Relaxed structures: Ba2CuHgS4

In Ba2CuHgS4, one Hg atom in 4 was replaced by Ga or Bi. All runs used one cell of 32 atoms, in which the atoms and the lattice relaxed.

Ba2CuHgS4 (P4/mmm), relaxed in PBEsol:
{"group": "P4/mmm", "cell": {"a": 4.528, "c": 10.897}, "sites": [["Ba", "2h", 0.5, 0.5, 0.3024], ["Cu", "1b", 0, 0, 0.5], ["Hg", "1a", 0, 0, 0], ["S", "2e", 0, 0.5, 0.5], ["S", "2g", 0, 0, 0.2126]]}

Ga substituting for Hg in Ba2CuHgS4 (P4/mmm), 1 in 4, relaxed in PBEsol:
{"group": "I4/mmm", "cell": {"a": 9.167, "c": 21.522}, "sites": [["Ba", "16m", 0.2437, 0.2437, 0.3457], ["Cu", "4d", 0, 0.5, 0.25], ["Cu", "4e", 0, 0, 0.2485], ["Ga", "2a", 0, 0, 0], ["Hg", "2b", 0, 0, 0.5], ["Hg", "4c", 0, 0.5, 0], ["S", "4e", 0, 0, 0.0969], ["S", "4e", 0, 0, 0.3923], ["S", "8g", 0, 0.5, 0.1076], ["S", "16n", 0, 0.2492, 0.2468]]}

Bi substituting for Hg in Ba2CuHgS4 (P4/mmm), 1 in 4, relaxed in PBEsol:
32
Lattice="9.0061 0.003 0.0001 -0.003 -8.9928 -0.0097 -4.5047 -4.51 -10.7708" pbc="T T T"
S 4.488 -4.427 -8.67
S 4.487 -8.956 -8.478
S -0.016 -8.945 -8.489
S -0.015 -4.459 -8.487
Ba -2.269 -11.21 -7.609
Ba 2.235 -11.208 -7.609
Ba -2.269 -6.682 -7.614
Ba 2.238 -6.681 -7.614
S -0.016 -11.208 -5.408
S 4.485 -11.207 -5.435
S -2.261 -8.951 -5.414
S 2.228 -8.949 -5.414
S -0.016 -6.726 -5.387
S 4.488 -6.712 -5.42
S 2.236 -4.454 -5.409
S 6.741 -4.451 -5.409
Cu 4.488 -4.463 -5.161
Cu 4.487 -8.961 -5.125
Cu -0.015 -4.47 -5.093
Cu -0.016 -8.969 -4.886
Ba 2.244 -6.709 -3.236
Ba 6.731 -6.707 -3.236
Ba 2.243 -2.196 -3.223
Ba 6.735 -2.194 -3.223
S 4.487 -8.958 -2.363
S -0.015 -4.47 -2.366
S -0.016 -8.903 -2.328
S 4.488 -4.451 -2.345
Bi -0.014 -1.25 -0.077
Hg 8.991 -4.467 -0.031
Hg 4.488 -4.406 -0.026
Hg 4.49 -0.024 -0.029
